Relaxed structures: Fe5PdNi6

A uniaxial stress strained Fe5PdNi6 along [100]. Positive strain is tensile. Indices refer to the conventional cell of the ordered crystal (Cmmm). On the tetragonal axes of the simpler crystal in which Fe and Pd aren't told apart, [100] is of the type <110>. The atoms and the rest of the lattice relaxed, so that the only stress is the imposed one.

Fe5PdNi6 (Cmmm), -1.5% uniaxial strain along [100], spin-polarized, relaxed in PBEsol (VASP):
{"group": "Cmmm", "cell": {"a": 3.479, "b": 10.728, "c": 7.135}, "sites": [["Fe", "2a", 0, 0, 0], ["Fe", "4i", 0, 0.3318, 0], ["Fe", "4j", 0, 0.3298, 0.5], ["Ni", "4l", 0, 0.5, 0.2393], ["Ni", "8n", 0, 0.168, 0.2465], ["Pd", "2d", 0, 0, 0.5]]}

Fe5PdNi6 (Cmmm), -3% uniaxial strain along [100], spin-polarized, relaxed in PBEsol (VASP):
{"group": "Cmmm", "cell": {"a": 3.426, "b": 10.805, "c": 7.174}, "sites": [["Fe", "2a", 0, 0, 0], ["Fe", "4i", 0, 0.3318, 0], ["Fe", "4j", 0, 0.3296, 0.5], ["Ni", "4l", 0, 0.5, 0.2387], ["Ni", "8n", 0, 0.1678, 0.2468], ["Pd", "2d", 0, 0, 0.5]]}

Fe5PdNi6 (Cmmm), -4.5% uniaxial strain along [100], spin-polarized, relaxed in PBEsol (VASP):
{"group": "Cmmm", "cell": {"a": 3.373, "b": 10.884, "c": 7.218}, "sites": [["Fe", "2a", 0, 0, 0], ["Fe", "4i", 0, 0.3318, 0], ["Fe", "4j", 0, 0.3293, 0.5], ["Ni", "4l", 0, 0.5, 0.2382], ["Ni", "8n", 0, 0.1676, 0.247], ["Pd", "2d", 0, 0, 0.5]]}

Fe5PdNi6 (Cmmm), -4.5% uniaxial strain along [100], other dimensions held, spin-polarized, relaxed in PBEsol (VASP):
{"group": "Cmmm", "cell": {"a": 3.373, "b": 10.653, "c": 7.1}, "sites": [["Fe", "2a", 0, 0, 0], ["Fe", "4i", 0, 0.332, 0], ["Fe", "4j", 0, 0.3291, 0.5], ["Ni", "4l", 0, 0.5, 0.239], ["Ni", "8n", 0, 0.1678, 0.2465], ["Pd", "2d", 0, 0, 0.5]]}
